Relaxed structures: SrCuBiSe3

In SrCuBiSe3, every Bi atom was replaced by Y, In or La. Each began in the structure of SrCuBiSe3, and the atoms and the lattice relaxed within its symmetry.

SrCuBiSe3 (P21/m), relaxed in PBEsol:
{"group": "P2_1/m", "cell": {"a": 8.676, "b": 4.081, "c": 8.892, "beta": 102.09}, "sites": [["Bi", "2e", 0.3347, 0.25, 0.838], ["Cu", "2e", 0.0733, 0.75, 0.5774], ["Se", "2e", 0.1033, 0.75, 0.868], ["Se", "2e", 0.214, 0.25, 0.5094], ["Se", "2e", 0.4264, 0.25, 0.1739], ["Sr", "2e", 0.1726, 0.75, 0.2411]]}

SrCuBiSe3 (P21/m), relaxed in r2SCAN+D3(BJ):
{"group": "P2_1/m", "cell": {"a": 8.692, "b": 4.104, "c": 8.955, "beta": 102.69}, "sites": [["Bi", "2e", 0.3328, 0.25, 0.8375], ["Cu", "2e", 0.0726, 0.75, 0.5753], ["Se", "2e", 0.1023, 0.75, 0.867], ["Se", "2e", 0.2161, 0.25, 0.5104], ["Se", "2e", 0.4294, 0.25, 0.1744], ["Sr", "2e", 0.1777, 0.75, 0.2406]]}

SrCuYSe3 (P21/m), relaxed in r2SCAN:
{"group": "P2_1/m", "cell": {"a": 8.558, "b": 4.074, "c": 9.024, "beta": 103.81}, "sites": [["Cu", "2e", 0.0789, 0.75, 0.5821], ["Se", "2e", 0.1022, 0.75, 0.8622], ["Se", "2e", 0.2203, 0.25, 0.5133], ["Se", "2e", 0.437, 0.25, 0.1644], ["Sr", "2e", 0.1875, 0.75, 0.2397], ["Y", "2e", 0.3263, 0.25, 0.8327]]}

SrCuYSe3 (P21/m), relaxed in PBEsol:
{"group": "P2_1/m", "cell": {"a": 8.432, "b": 4.022, "c": 8.909, "beta": 103.89}, "sites": [["Cu", "2e", 0.0806, 0.75, 0.5847], ["Se", "2e", 0.0992, 0.75, 0.8644], ["Se", "2e", 0.2216, 0.25, 0.5133], ["Se", "2e", 0.438, 0.25, 0.1667], ["Sr", "2e", 0.1884, 0.75, 0.2411], ["Y", "2e", 0.3249, 0.25, 0.8344]]}

SrCuYSe3 (P21/m), relaxed in r2SCAN+D3(BJ):
{"group": "P2_1/m", "cell": {"a": 8.483, "b": 4.052, "c": 8.961, "beta": 103.83}, "sites": [["Cu", "2e", 0.0792, 0.75, 0.5827], ["Se", "2e", 0.1004, 0.75, 0.8635], ["Se", "2e", 0.2223, 0.25, 0.5134], ["Se", "2e", 0.4376, 0.25, 0.166], ["Sr", "2e", 0.1887, 0.75, 0.2405], ["Y", "2e", 0.3256, 0.25, 0.8337]]}

SrCuInSe3 (P21/m), relaxed in PBEsol:
{"group": "P2_1/m", "cell": {"a": 8.383, "b": 4.041, "c": 8.712, "beta": 103.29}, "sites": [["Cu", "2e", 0.0654, 0.75, 0.5752], ["In", "2e", 0.3351, 0.25, 0.8472], ["Se", "2e", 0.1099, 0.75, 0.8646], ["Se", "2e", 0.2291, 0.25, 0.5293], ["Se", "2e", 0.4352, 0.25, 0.1627], ["Sr", "2e", 0.1789, 0.75, 0.2454]]}

SrCuInSe3 (P21/m), relaxed in r2SCAN+D3(BJ):
{"group": "P2_1/m", "cell": {"a": 8.371, "b": 4.055, "c": 8.77, "beta": 103.75}, "sites": [["Cu", "2e", 0.0652, 0.75, 0.5741], ["In", "2e", 0.3322, 0.25, 0.8469], ["Se", "2e", 0.1082, 0.75, 0.8643], ["Se", "2e", 0.232, 0.25, 0.5304], ["Se", "2e", 0.4375, 0.25, 0.1614], ["Sr", "2e", 0.1848, 0.75, 0.2463]]}

SrCuLaSe3 (P21/m), relaxed in r2SCAN:
{"group": "P2_1/m", "cell": {"a": 8.881, "b": 4.18, "c": 9.102, "beta": 101.06}, "sites": [["Cu", "2e", 0.0791, 0.75, 0.5813], ["La", "2e", 0.3321, 0.25, 0.8217], ["Se", "2e", 0.1008, 0.75, 0.8584], ["Se", "2e", 0.2039, 0.25, 0.4992], ["Se", "2e", 0.4216, 0.25, 0.165], ["Sr", "2e", 0.1728, 0.75, 0.2295]]}

SrCuLaSe3 (P21/m), relaxed in PBEsol:
{"group": "P2_1/m", "cell": {"a": 8.76, "b": 4.121, "c": 8.967, "beta": 100.86}, "sites": [["Cu", "2e", 0.0805, 0.75, 0.5823], ["La", "2e", 0.3316, 0.25, 0.8222], ["Se", "2e", 0.0994, 0.75, 0.8598], ["Se", "2e", 0.2049, 0.25, 0.4978], ["Se", "2e", 0.4216, 0.25, 0.1658], ["Sr", "2e", 0.1722, 0.75, 0.2294]]}

SrCuLaSe3 (P21/m), relaxed in r2SCAN+D3(BJ):
{"group": "P2_1/m", "cell": {"a": 8.817, "b": 4.156, "c": 9.032, "beta": 101.0}, "sites": [["Cu", "2e", 0.0795, 0.75, 0.5815], ["La", "2e", 0.332, 0.25, 0.8221], ["Se", "2e", 0.0997, 0.75, 0.8596], ["Se", "2e", 0.2054, 0.25, 0.4986], ["Se", "2e", 0.4216, 0.25, 0.1667], ["Sr", "2e", 0.1731, 0.75, 0.2295]]}

SrCuYSe3 (P21/m), held on the lattice of SrCuBiSe3, relaxed in r2SCAN:
{"group": "P2_1/m", "cell": {"a": 8.776, "b": 4.128, "c": 9.021, "beta": 102.58}, "sites": [["Cu", "2e", 0.0773, 0.75, 0.5805], ["Se", "2e", 0.1089, 0.75, 0.8621], ["Se", "2e", 0.2136, 0.25, 0.5107], ["Se", "2e", 0.4365, 0.25, 0.1635], ["Sr", "2e", 0.1812, 0.75, 0.2352], ["Y", "2e", 0.3298, 0.25, 0.8306]]}

SrCuYSe3 (P21/m), held on the lattice of SrCuBiSe3, relaxed in PBEsol:
{"group": "P2_1/m", "cell": {"a": 8.676, "b": 4.081, "c": 8.892, "beta": 102.09}, "sites": [["Cu", "2e", 0.0787, 0.75, 0.5825], ["Se", "2e", 0.1077, 0.75, 0.8639], ["Se", "2e", 0.2136, 0.25, 0.5093], ["Se", "2e", 0.4361, 0.25, 0.1647], ["Sr", "2e", 0.1795, 0.75, 0.2348], ["Y", "2e", 0.3297, 0.25, 0.8308]]}

SrCuYSe3 (P21/m), held on the lattice of SrCuBiSe3, relaxed in r2SCAN+D3(BJ):
{"group": "P2_1/m", "cell": {"a": 8.693, "b": 4.104, "c": 8.955, "beta": 102.69}, "sites": [["Cu", "2e", 0.0779, 0.75, 0.581], ["Se", "2e", 0.107, 0.75, 0.8631], ["Se", "2e", 0.2157, 0.25, 0.5106], ["Se", "2e", 0.4369, 0.25, 0.1652], ["Sr", "2e", 0.1825, 0.75, 0.2356], ["Y", "2e", 0.3291, 0.25, 0.8314]]}
